Orthorhombic Co3Ni3GeSi5 from first principles

The starting structure is that of NiSi (Pmmn), with 1/2 of the Ni replaced by Co and 1/6 of the Si replaced by Ge in one ordered arrangement.

Method
PBEsol: plane-wave DFT (VASP), gave the structure
PET-OMat-S: machine-learned potential, relaxed for itself
r2SCAN: meta-GGA DFT (VASP), at the PBEsol geometry
TASK: meta-GGA DFT (VASP), at the PBEsol geometry

Computing times, on virtual CPUs of a shared Intel Xeon server
Method | k-points | One run
PBEsol (VASP) | 11×9×2 | not given
r2SCAN (VASP) | 11×9×2 | not given
TASK (VASP) | 11×9×2 | not given
PET-OMat-S | n/a | under 1 s on 1 CPU
PBEsol+DMFT (w2dynamics) | 12×10×2 | 16 min on 16 CPUs
One run is the wall time to compute the 12-atom cell from scratch, at fixed geometry with those k-points, plus any analysis of its bands, orbitals and charges, which differs between methods. DMFT's k-points and times are for primitive cells, which can have fewer atoms, and one run covers its bands and all the iterations of its loop.

TASK is a meta-GGA for band gaps, whose exchange depends strongly on the kinetic energy density, with LDA correlation. The density of states is a broadened average over interpolated bands, and can be 20% or more from the value at the Fermi level itself. Bulk Co3Ni3GeSi5 was computed with parallel spins. At its relaxed geometry under PBEsol, one antiparallel start ends within 15 meV per magnetic atom, so the true order is left open.

Properties
Property | Method and value
Formation energy (eV/atom) | PBEsol gives −0.480, PET-OMat-S gives −0.372
Spin moment per atom (μB) | PBEsol gives 0.11, r2SCAN gives 0.14, TASK gives 0.13
Volume per atom (Å³) | PBEsol gives 11.34, PET-OMat-S gives 11.70
Bulk modulus (GPa) | PET-OMat-S gives 172
Density of states within 0.4 eV of E_F (states/eV per atom) | PBEsol gives 0.42, r2SCAN gives 0.29, TASK gives 0.29

It has no band gap in PBEsol, and the states at the Fermi level are mainly Co d. Dynamical mean-field theory (PBEsol+DMFT in w2dynamics; U = 7.3 eV and J = 0.88 eV on Co d; U = 8.5 eV and J = 0.93 eV on Ni d) describes the paramagnet at 600 K. Such results depend on U and J. The paramagnet is a Fermi liquid. It has a mass enhancement of 1.6 and no large unscreened d moment.

Stability
At 0 K, PET-OMat-S finds it unstable, with imaginary vibration in a supercell of 48 atoms (down to 46i cm⁻¹).

Structure
The crystal is orthorhombic (Pmm2). Its primitive cell in POSCAR format:
Co3Ni3GeSi5
1.0
-2.8635 0 0
0 -3.3478 0
0 0 14.1976
Si Co Ni Ge
5 3 3 1
Direct
0 0 0.0508
0 0 0.389
0.5 0.5 0.6155
0 0 0.7222
0.5 0.5 0.9457
0 0 0.22
0.5 0.5 0.1079
0 0 0.8853
0 0 0.5547
0.5 0.5 0.4522
0.5 0.5 0.7787
0.5 0.5 0.2782